Relaxed structures: TaW2Al

In TaW2Al, a fraction x of the Ta atoms was replaced by Nb. Every composition used one cell of 12 atoms with 3 of these sites, and the atoms and the lattice relaxed.

TaW2Al (Immm), relaxed in PBEsol:
{"group": "Immm", "cell": {"a": 4.488, "b": 4.492, "c": 6.283}, "sites": [["Al", "2c", 0, 0, 0.5], ["Ta", "2a", 0, 0, 0], ["W", "4j", 0, 0.5, 0.2501]]}

TaW2Al (Immm), relaxed in r2SCAN:
{"group": "Immm", "cell": {"a": 4.537, "b": 4.541, "c": 6.231}, "sites": [["Al", "2c", 0, 0, 0.5], ["Ta", "2a", 0, 0, 0], ["W", "4j", 0, 0.5, 0.2501]]}

Ta2NbW6Al3 (Immm), unstable to distortion according to a learned potential, relaxed in r2SCAN:
{"group": "Immm", "cell": {"a": 4.514, "b": 6.298, "c": 13.533}, "sites": [["Al", "2d", 0, 0.5, 0], ["Al", "4j", 0, 0.5, 0.332], ["Nb", "2a", 0, 0, 0], ["Ta", "4i", 0, 0, 0.3337], ["W", "4h", 0, 0.2532, 0.5], ["W", "8l", 0, 0.2481, 0.166]]}

Ta2NbW6Al3 (Immm), unstable to distortion according to a learned potential, relaxed in HSE06 (doubtful: it relaxed to a cell whose proportions differ from the given one's by over 8%):
{"group": "Immm", "cell": {"a": 4.655, "b": 5.927, "c": 14.102}, "sites": [["Al", "2d", 0, 0.5, 0], ["Al", "4j", 0, 0.5, 0.3289], ["Nb", "2a", 0, 0, 0], ["Ta", "4i", 0, 0, 0.3383], ["W", "4h", 0, 0.2678, 0.5], ["W", "8l", 0, 0.2281, 0.1675]]}

Ta2NbW6Al3 (Immm), unstable to distortion according to a learned potential, relaxed in HISS (doubtful: it relaxed to a cell whose proportions differ from the given one's by over 8%):
{"group": "Immm", "cell": {"a": 4.663, "b": 5.89, "c": 14.113}, "sites": [["Al", "2d", 0, 0.5, 0], ["Al", "4j", 0, 0.5, 0.3287], ["Nb", "2a", 0, 0, 0], ["Ta", "4i", 0, 0, 0.338], ["W", "4h", 0, 0.2706, 0.5], ["W", "8l", 0, 0.2278, 0.1675]]}

TaNb2W6Al3 (Immm), unstable to distortion according to a learned potential, relaxed in r2SCAN:
{"group": "Immm", "cell": {"a": 4.506, "b": 6.318, "c": 13.509}, "sites": [["Al", "2a", 0, 0, 0], ["Al", "4i", 0, 0, 0.3345], ["Nb", "4j", 0, 0.5, 0.333], ["Ta", "2d", 0, 0.5, 0], ["W", "4h", 0, 0.2531, 0.5], ["W", "8l", 0, 0.2487, 0.1671]]}

TaNb2W6Al3 (Immm), unstable to distortion according to a learned potential, relaxed in HSE06 (doubtful: it relaxed to a cell whose proportions differ from the given one's by over 8%):
{"group": "Immm", "cell": {"a": 4.674, "b": 5.931, "c": 14.007}, "sites": [["Al", "2a", 0, 0, 0], ["Al", "4i", 0, 0, 0.3383], ["Nb", "4j", 0, 0.5, 0.326], ["Ta", "2d", 0, 0.5, 0], ["W", "4h", 0, 0.2761, 0.5], ["W", "8l", 0, 0.2327, 0.1657]]}

NbW2Al (Immm), relaxed in PBEsol:
{"group": "Immm", "cell": {"a": 4.475, "b": 4.478, "c": 6.302}, "sites": [["Al", "2c", 0, 0, 0.5], ["Nb", "2a", 0, 0, 0], ["W", "4j", 0, 0.5, 0.2503]]}

NbW2Al (Immm), relaxed in r2SCAN:
{"group": "Immm", "cell": {"a": 4.499, "b": 4.502, "c": 6.329}, "sites": [["Al", "2c", 0, 0, 0.5], ["Nb", "2a", 0, 0, 0], ["W", "4j", 0, 0.5, 0.2502]]}

NbW2Al (Immm), relaxed in HSE06:
{"group": "Immm", "cell": {"a": 4.564, "b": 4.567, "c": 6.117}, "sites": [["Al", "2c", 0, 0, 0.5], ["Nb", "2a", 0, 0, 0], ["W", "4j", 0, 0.5, 0.25]]}
